Relaxed structures: Ni4GeSi

One point defect at a time was put into Ni4GeSi: Ge-on-Si antisite; Ni vacancy (site 2 of 4); Si-on-Ni antisite (site 4 of 4). The perfect cell has 24 atoms. Its lattice was held, and the atoms relaxed.

A neutral Ge-on-Si antisite in Ni4GeSi (Pmn21), 24-atom cell, relaxed in PBEsol:
24
Lattice="-3.7325 5.0065 0 -3.7325 -5.0065 0 3.7325 0 7.0924" pbc="T T T"
Ni -5.6 2.064 0.438
Ni -1.865 2.064 0.438
Si -5.604 -0.208 0.801
Si -1.86 -0.208 0.801
Ni -3.732 -1.441 1.471
Ni -3.732 3.565 1.469
Ni 0 1.01 2.027
Ni -3.732 1.018 2.057
Ge -1.876 -2.702 2.747
Ge -1.856 2.305 2.747
Ni -1.897 -0.365 3.099
Ni -1.836 4.642 3.099
Ni 0 -2.122 3.969
Ni -3.732 -2.044 3.986
Ge 0 0.204 4.345
Si -3.732 0.219 4.355
Ni -1.84 -3.546 5.028
Ni -1.892 1.46 5.028
Ni -1.885 -1.009 5.619
Ni 1.885 -1.009 5.619
Ge 0 -2.296 6.297
Ge 0 2.69 6.301
Ni 0 -4.641 6.667
Ni 0 0.351 6.702

A neutral Ni vacancy (site 2 of 4) in Ni4GeSi (Pmn21), 24-atom cell, relaxed in PBEsol:
23
Lattice="-3.7325 5.0065 0 -3.7325 -5.0065 0 3.7325 0 7.0924" pbc="T T T"
Ni -5.593 2.067 0.426
Ni -1.872 2.067 0.426
Si -5.602 -0.202 0.817
Si -1.863 -0.202 0.817
Ni -3.732 -1.465 1.504
Ni -3.732 3.6 1.476
Ni -3.732 1.016 2.062
Ge -1.956 -2.763 2.728
Ge -1.777 2.243 2.728
Ni -1.847 -0.357 3.115
Ni -1.885 4.649 3.115
Ni 0 -2.097 3.934
Ni -3.732 -2.007 4.019
Si -3.732 0.255 4.336
Si 0 0.158 4.375
Ni -1.897 -3.562 4.992
Ni -1.836 1.444 4.992
Ni -1.876 -0.992 5.609
Ni 1.876 -0.992 5.609
Ge 0 -2.294 6.286
Ge 0 2.704 6.306
Ni 0 -4.622 6.687
Ni 0 0.343 6.688

A neutral Si-on-Ni antisite (site 4 of 4) in Ni4GeSi (Pmn21), 24-atom cell, relaxed in PBEsol:
24
Lattice="-3.7325 5.0065 0 -3.7325 -5.0065 0 3.7325 0 7.0924" pbc="T T T"
Ni -5.501 2.032 0.375
Ni -1.964 2.032 0.375
Si -5.67 -0.236 0.938
Si -1.794 -0.236 0.938
Ni -3.732 -1.441 1.305
Ni -3.732 3.528 1.55
Ni -3.732 0.954 1.952
Ni 0 1.023 2.024
Ge -1.847 -2.712 2.708
Ge -1.885 2.294 2.708
Ni -1.915 -0.363 3.198
Ni -1.818 4.644 3.198
Ni -3.732 -2.081 3.864
Ni 0 -2.112 3.986
Si 0 0.208 4.22
Si -3.732 0.245 4.396
Ni -1.93 -3.559 5.017
Ni -1.802 1.448 5.017
Ni -1.629 -0.922 5.748
Ni 1.629 -0.922 5.748
Ge 0 2.966 6.164
Ge 0 -2.533 6.261
Ni -3.732 0.234 6.715
Si 0 0.518 6.702
